Computed properties of Pb4GeS5 (I4)

This crystal was derived from Pb4GeTe5 (I4) by replacing Te by S.

The geometry is from r2SCAN (VASP, 500 eV cutoff) under symmetry constraints. Single-point runs followed with the hybrid HSE06 (VASP). Values from PBEsol (Quantum ESPRESSO) follow a separate relaxation.

Computing times, on virtual CPUs of a shared Intel Xeon server
Method | k-points | One run
r2SCAN (VASP) | 5×5×5 | not given
PBEsol (Quantum ESPRESSO) | 5×5×5 | 2.6 min on 6 CPUs
mBEEF (VASP) | 5×5×5 | not given
GLLB-SC (GPAW) | 5×5×5 | not given
HSE06 (VASP) | 3×3×3 | not given
One run is the wall time to compute the 10-atom cell from scratch, at fixed geometry with those k-points, plus any analysis of its bands, orbitals and charges, which differs between methods.

Spin-orbit coupling is left out of the properties listed below, though the crystal holds Pb. The formation energy's elemental references include the S8 molecule.

data_Pb4GeS5
_symmetry_space_group_name_H-M 'I4'
_symmetry_Int_Tables_number 79
_cell_length_a 9.292
_cell_length_b 9.292
_cell_length_c 5.95
_cell_angle_alpha 90
_cell_angle_beta 90
_cell_angle_gamma 90
loop_
_atom_site_label
_atom_site_fract_x
_atom_site_fract_y
_atom_site_fract_z
Ge1 0 0 0.473
S1 0 0 0.0754
S2 0.4035 0.2111 0.0077
Pb1 0.3986 0.1987 0.4983

Band gap (eV): r2SCAN gives 0.86, HSE06 gives 1.07, PBEsol gives 0.45
Formation energy (eV/atom): r2SCAN gives −0.561, PBEsol gives −0.491
Volume per atom (Å³): r2SCAN gives 25.69, PBEsol gives 24.63
Harmonic-mean electron mass (m_e): r2SCAN gives 0.260, PBEsol gives 0.362
Harmonic-mean hole mass (m_e): r2SCAN gives 0.23, PBEsol gives 0.27

In r2SCAN the gap is direct; the valence edge is mainly S p and Pb s; the conduction edge is mainly Pb p and S s. GLLB-SC in the program GPAW disagrees on the band gap, giving 1.34 eV.

At 0 K, the machine-learned potential PET-MAD-S 1.6 finds it unstable, with imaginary vibration at the zone centre (down to 68i cm⁻¹).